Relaxed structures: AgCrTe2

Films of AgCrTe2 with (10-10) faces were cut to different thicknesses. Each has the bulk's composition, and bare surfaces. Indices refer to the conventional cell of the ordered crystal (R-3m). The in-plane lattice was held at the bulk's, and all atoms relaxed.

The (10-10) surface of AgCrTe2 (R-3m), 3.4 Å film, spin-polarized, relaxed in r2SCAN:
12
Lattice="4.0368 0 0 0 24.5186 0 0 0 15.274" pbc="T T F"
Te 2.018 10.57 5.524
Te 0 14.387 5.851
Cr 2.018 12.909 6.653
Ag 2.018 8.401 7.007
Te 2.018 2.324 7.542
Cr 0 4.086 7.637
Ag 0 16.346 7.637
Te 2.018 5.849 7.732
Ag 2.018 24.291 8.267
Cr 2.018 19.782 8.621
Te 0 18.304 9.423
Te 2.018 22.122 9.75

The (10-10) surface of AgCrTe2 (R-3m), 3.4 Å film, spin-polarized, relaxed in PBEsol:
12
Lattice="3.9387 0 0 0 24.2841 0 0 0 15.274" pbc="T T F"
Te 1.969 10.517 5.745
Te 0 14.189 5.938
Cr 1.969 12.795 6.862
Ag 1.969 8.317 7.142
Te 1.969 2.316 7.461
Cr 0 4.047 7.637
Ag 0 16.189 7.637
Te 1.969 5.779 7.813
Ag 1.969 24.061 8.132
Cr 1.969 19.583 8.412
Te 0 18.19 9.336
Te 1.969 21.862 9.529

The (10-10) surface of AgCrTe2 (R-3m), 4.5 Å film, spin-polarized, relaxed in r2SCAN:
16
Lattice="4.0368 0 0 0 24.5186 0 0 0 16.411" pbc="T T F"
Te 2.018 4.916 6.379
Te 2.018 9.755 6.618
Te 0 13.231 7.081
Cr 2.018 19.68 7.466
Te 2.018 22.499 7.845
Ag 2.018 7.202 7.909
Ag 0 15.731 7.935
Cr 0 4.537 8.127
Cr 2.018 11.809 8.284
Ag 2.018 0.615 8.476
Ag 0 9.144 8.502
Te 0 18.365 8.566
Cr 0 21.184 8.945
Te 2.018 3.115 9.33
Te 0 6.591 9.793
Te 0 11.429 10.032

The (10-10) surface of AgCrTe2 (R-3m), 4.5 Å film, spin-polarized, relaxed in PBEsol:
16
Lattice="3.9387 0 0 0 24.2841 0 0 0 16.411" pbc="T T F"
Te 1.969 4.94 6.284
Te 1.969 9.673 6.65
Te 0 13.01 7.256
Cr 1.969 19.61 7.343
Ag 1.969 7.118 7.86
Ag 0 15.54 7.944
Cr 0 4.628 8.035
Te 1.969 22.285 8.098
Te 0 18.189 8.313
Cr 1.969 11.561 8.376
Ag 1.969 0.649 8.467
Ag 0 9.072 8.551
Cr 0 20.864 9.068
Te 1.969 3.18 9.155
Te 0 6.516 9.761
Te 0 11.25 10.127

The (10-10) surface of AgCrTe2 (R-3m), 5.7 Å film, spin-polarized, relaxed in r2SCAN:
20
Lattice="4.0368 0 0 0 24.5186 0 0 0 17.548" pbc="T T F"
Te 2.018 5.345 5.602
Ag 2.018 7.855 6.503
Te 2.018 10.569 6.569
Cr 0 4.348 7.103
Te 0 13.519 7.371
Te 2.018 2.545 7.927
Ag 0 9.197 8.048
Cr 2.018 19.73 8.176
Te 0 18.096 8.496
Ag 2.018 0 8.774
Cr 2.018 12.259 8.774
Te 0 6.423 9.052
Cr 2.018 4.788 9.372
Ag 0 15.322 9.5
Te 2.018 21.974 9.621
Te 0 10.999 10.177
Cr 0 20.171 10.445
Te 2.018 13.95 10.979
Ag 2.018 16.664 11.045
Te 2.018 19.174 11.946

The (10-10) surface of AgCrTe2 (R-3m), 5.7 Å film, spin-polarized, relaxed in PBEsol:
20
Lattice="3.9387 0 0 0 24.2841 0 0 0 17.548" pbc="T T F"
Te 1.969 5.284 5.651
Te 1.969 10.299 6.767
Ag 1.969 7.564 7.027
Cr 0 4.336 7.151
Te 0 13.22 7.267
Te 1.969 2.482 7.795
Cr 1.969 19.649 8.239
Ag 0 9.105 8.357
Te 0 17.979 8.38
Ag 1.969 0 8.774
Cr 1.969 12.142 8.774
Te 0 6.306 9.168
Ag 0 15.179 9.191
Cr 1.969 4.635 9.309
Te 1.969 21.802 9.753
Te 0 11.064 10.281
Cr 0 19.948 10.397
Ag 1.969 16.721 10.521
Te 1.969 13.985 10.781
Te 1.969 19 11.897
